Relaxed structures: Zr2InN

The amount of W in Zr2InN was varied, by putting it in place of one Zr atom in cells of 32 and 8 atoms. In each cell the atoms and the lattice relaxed.

Zr2InN (P63/mmc), relaxed in AM05 (VASP):
{"group": "P6_3/mmc", "cell": {"a": 3.259, "c": 14.811}, "sites": [["In", "2c", "1/3", "2/3", 0.25], ["N", "2a", 0, 0, 0], ["Zr", "4f", "1/3", "2/3", 0.5836]]}

W substituting for Zr in Zr2InN (P63/mmc), 6.25% W, relaxed in r2SCAN (our DFT code):
{"group": "P3m1", "cell": {"a": 6.532, "c": 14.897}, "sites": [["In", "1a", 0, 0, 0.2507], ["In", "1c", "2/3", "1/3", 0.7505], ["In", "3d", 0.0008, 0.5004, 0.251], ["In", "3d", 0.1613, 0.3227, 0.7466], ["N", "1b", "1/3", "2/3", 0.5013], ["N", "1b", "1/3", "2/3", 0.9999], ["N", "3d", 0.3313, 0.1657, 0.5018], ["N", "3d", 0.3348, 0.1674, 0.9993], ["W", "1a", 0, 0, 0.5814], ["Zr", "1a", 0, 0, 0.9161], ["Zr", "1c", "2/3", "1/3", 0.0839], ["Zr", "1c", "2/3", "1/3", 0.4175], ["Zr", "3d", 0.0004, 0.5002, 0.9135], ["Zr", "3d", 0.0005, 0.5002, 0.5856], ["Zr", "3d", 0.1656, 0.3311, 0.4179], ["Zr", "3d", 0.1668, 0.3336, 0.0839]]}

W substituting for Zr in Zr2InN (P63/mmc), 6.25% W, relaxed in PBEsol (our DFT code):
{"group": "P3m1", "cell": {"a": 6.482, "c": 14.767}, "sites": [["In", "1a", 0, 0, 0.2507], ["In", "1c", "2/3", "1/3", 0.7504], ["In", "3d", 0.0006, 0.5003, 0.251], ["In", "3d", 0.1614, 0.3227, 0.7466], ["N", "1b", "1/3", "2/3", 0.501], ["N", "1b", "1/3", "2/3", 0.9994], ["N", "3d", 0.3307, 0.1654, 0.5022], ["N", "3d", 0.3345, 0.1673, 0.9993], ["W", "1a", 0, 0, 0.5797], ["Zr", "1a", 0, 0, 0.9161], ["Zr", "1c", "2/3", "1/3", 0.0835], ["Zr", "1c", "2/3", "1/3", 0.4184], ["Zr", "3d", 0.0003, 0.5001, 0.9138], ["Zr", "3d", 0.0009, 0.5005, 0.5855], ["Zr", "3d", 0.1658, 0.3317, 0.4181], ["Zr", "3d", 0.1668, 0.3337, 0.0837]]}

W substituting for Zr in Zr2InN (P63/mmc), 6.25% W, relaxed in r2SCAN+D3(BJ) (our DFT code):
{"group": "P3m1", "cell": {"a": 6.503, "c": 14.834}, "sites": [["In", "1a", 0, 0, 0.2507], ["In", "1c", "2/3", "1/3", 0.7505], ["In", "3d", 0.0007, 0.5003, 0.2509], ["In", "3d", 0.1614, 0.3229, 0.7466], ["N", "1b", "1/3", "2/3", 0.5013], ["N", "1b", "1/3", "2/3", 0.9998], ["N", "3d", 0.331, 0.1655, 0.5018], ["N", "3d", 0.3349, 0.1674, 0.9993], ["W", "1a", 0, 0, 0.5818], ["Zr", "1a", 0, 0, 0.9158], ["Zr", "1c", "2/3", "1/3", 0.0842], ["Zr", "1c", "2/3", "1/3", 0.4172], ["Zr", "3d", 0.0004, 0.5002, 0.9132], ["Zr", "3d", 0.0005, 0.5002, 0.5859], ["Zr", "3d", 0.1656, 0.3313, 0.4175], ["Zr", "3d", 0.1668, 0.3336, 0.0842]]}

W substituting for Zr in Zr2InN (P63/mmc), 6.25% W, relaxed in HSE06 (our DFT code):
{"group": "P3m1", "cell": {"a": 6.505, "c": 14.874}, "sites": [["In", "1a", 0, 0, 0.2509], ["In", "1c", "2/3", "1/3", 0.7506], ["In", "3d", 0.001, 0.5005, 0.251], ["In", "3d", 0.1617, 0.3235, 0.7465], ["N", "1b", "1/3", "2/3", 0], ["N", "1b", "1/3", "2/3", 0.5012], ["N", "3d", 0.332, 0.166, 0.5015], ["N", "3d", 0.335, 0.1675, 0.9993], ["W", "1a", 0, 0, 0.5807], ["Zr", "1a", 0, 0, 0.9165], ["Zr", "1c", "2/3", "1/3", 0.0836], ["Zr", "1c", "2/3", "1/3", 0.418], ["Zr", "3d", 0.0004, 0.5002, 0.9141], ["Zr", "3d", 0.0006, 0.5003, 0.585], ["Zr", "3d", 0.1655, 0.331, 0.4186], ["Zr", "3d", 0.1668, 0.3335, 0.0835]]}

W substituting for Zr in Zr2InN (P63/mmc), 25% W, relaxed in r2SCAN (our DFT code):
8
Lattice="3.2874 0 0 -1.6437 2.847 0 0 0 14.3556" pbc="T T T"
Zr 1.644 0.949 1.196
In 0 1.898 3.663
Zr 1.644 0.949 6.157
N 0 0 7.362
W 0 1.898 8.31
In 1.644 0.949 10.57
Zr 0 1.898 13.037
N 0 0 14.306

W substituting for Zr in Zr2InN (P63/mmc), 25% W, relaxed in PBEsol (our DFT code):
8
Lattice="3.2389 0 0 -1.6195 2.805 0 0 0 14.3782" pbc="T T T"
Zr 1.619 0.935 1.194
In 0 1.87 3.656
Zr 1.619 0.935 6.132
N 0 0 7.361
W 0 1.87 8.347
In 1.619 0.935 10.611
Zr 0 1.87 13.067
N 0 0 14.332

W substituting for Zr in Zr2InN (P63/mmc), 25% W, relaxed in AM05 (VASP):
8
Lattice="3.2334 0 0 -1.6167 2.8002 0 0 0 14.3877" pbc="T T T"
Zr 1.617 0.933 1.194
In 0 1.867 3.661
Zr 1.617 0.933 6.142
N 0 0 7.367
W 0 1.867 8.353
In 1.617 0.933 10.613
Zr 0 1.867 13.074
N 0 0 14.34

W substituting for Zr in Zr2InN (P63/mmc), 25% W, relaxed in r2SCAN+D3(BJ) (our DFT code):
8
Lattice="3.2529 0 0 -1.6264 2.8171 0 0 0 14.4032" pbc="T T T"
Zr 1.626 0.939 1.207
In 0 1.878 3.667
Zr 1.626 0.939 6.146
N 0 0 7.374
W 0 1.878 8.364
In 1.626 0.939 10.62
Zr 0 1.878 13.079
N 0 0 14.357

W substituting for Zr in Zr2InN (P63/mmc), 25% W, relaxed in HSE06 (our DFT code):
8
Lattice="3.2737 0 0 -1.6368 2.8351 0 0 0 14.34" pbc="T T T"
Zr 1.637 0.945 1.19
In 0 1.89 3.659
Zr 1.637 0.945 6.166
N 0 0 7.344
W 0 1.89 8.292
In 1.637 0.945 10.555
Zr 0 1.89 13.031
N 0 0 14.293
